Triclinic CdLuAlSe3Te from first principles

CdLuAlSe3Te was modelled from CdInAlSe3Te (P1) by replacing In by Lu.

Our DFT code relaxed the cell in r2SCAN, with our DFT code's soft PAW datasets, plane waves to 500 eV, Gaussian smearing of 0.02 eV. That geometry also served for the hybrid HSE06 (VASP). A copy was also relaxed with PBEsol (our DFT code).

Computing times, on virtual CPUs of a shared Intel Xeon server
Method | k-points | One run
r2SCAN (our DFT code) | 5×5×4 | 2.9 min on 2 CPUs
PBEsol (our DFT code) | 5×5×4 | 3 min on 1 CPU
r2SCAN+rVV10+SOC (our DFT code) | 5×5×4 | 5.8 min on 2 CPUs
HSE06 (VASP) | 3×3×3 | not given
One run is the wall time to compute the 7-atom cell from scratch, at fixed geometry with those k-points, plus any analysis of its bands, orbitals and charges, which differs between methods.

Spin-orbit coupling is left out of the properties listed below, though the crystal holds Te.

The crystal is triclinic (P1). Its primitive cell in POSCAR format:
CdLuAlSe3Te
1.0
5.8792 -0.0234 0.0123
-0.1059 -0.0103 -5.9231
-2.8736 6.1589 2.858
Al Se Cd Lu Te
1 3 1 1 1
Direct
0.4877 0.518 0.0044
0.127 0.6076 0.7644
0.402 0.3844 0.2448
0.8304 0.8726 0.2435
0.9976 0.0052 0.9998
0.2214 0.7292 0.4837
0.6163 0.1711 0.7327

Lu has 3 Se at 2.67 to 2.68 and 1 Te at 2.89 Å; Al has 3 Se at 2.39 to 2.41 and 1 Te at 2.63 Å; Cd has 3 Se at 2.67 to 2.70 and 1 Te at 2.82 Å.

At 0 K, r2SCAN finds no imaginary vibration at the zone centre.

Band gap (eV): r2SCAN gives 1.97, HSE06 gives 2.38, PBEsol gives 1.49
Formation energy (eV/atom): r2SCAN gives −1.092, PBEsol gives −0.854
Volume per atom (Å³): r2SCAN gives 30.56, PBEsol gives 29.23
Mean static permittivity: r2SCAN gives 8.6, PBEsol gives 9.6
Harmonic-mean electron mass (m_e): r2SCAN gives 0.243

In r2SCAN the gap is indirect; the valence edge is mainly Te p and Se p.